Relaxed structures: NbWCo6

Biaxial strain was applied to NbWCo6 in the (0001) plane. Positive strain is tensile. The atoms and the rest of the lattice relaxed, so that the only stress is the imposed one.

NbWCo6 (P-6m2), -2.4% biaxial strain in the (0001) plane, relaxed in PBEsol (VASP):
{"group": "P-6m2", "cell": {"a": 4.945, "c": 4.126}, "sites": [["Co", "3j", 0.1613, 0.3227, 0], ["Co", "3k", 0.3182, 0.1591, 0.5], ["Nb", "1e", "2/3", "1/3", 0], ["W", "1d", "1/3", "2/3", 0.5]]}

NbWCo6 (P-6m2), -1.2% biaxial strain in the (0001) plane, relaxed in PBEsol (VASP):
{"group": "P-6m2", "cell": {"a": 5.006, "c": 4.094}, "sites": [["Co", "3j", 0.1611, 0.3223, 0], ["Co", "3k", 0.3172, 0.1586, 0.5], ["Nb", "1e", "2/3", "1/3", 0], ["W", "1d", "1/3", "2/3", 0.5]]}

NbWCo6 (P-6m2), +1.2% biaxial strain in the (0001) plane, relaxed in PBEsol (VASP):
{"group": "P-6m2", "cell": {"a": 5.127, "c": 4.032}, "sites": [["Co", "3j", 0.1609, 0.3218, 0], ["Co", "3k", 0.3151, 0.1576, 0.5], ["Nb", "1e", "2/3", "1/3", 0], ["W", "1d", "1/3", "2/3", 0.5]]}

NbWCo6 (P-6m2), +2.4% biaxial strain in the (0001) plane, relaxed in PBEsol (VASP):
{"group": "P-6m2", "cell": {"a": 5.188, "c": 4.002}, "sites": [["Co", "3j", 0.1609, 0.3217, 0], ["Co", "3k", 0.3141, 0.1571, 0.5], ["Nb", "1e", "2/3", "1/3", 0], ["W", "1d", "1/3", "2/3", 0.5]]}

NbWCo6 (P-6m2), +2.4% biaxial strain in the (0001) plane, other dimensions held, relaxed in PBEsol (VASP):
{"group": "P-6m2", "cell": {"a": 5.188, "c": 4.062}, "sites": [["Co", "3j", 0.1611, 0.3221, 0], ["Co", "3k", 0.3145, 0.1572, 0.5], ["Nb", "1e", "2/3", "1/3", 0], ["W", "1d", "1/3", "2/3", 0.5]]}
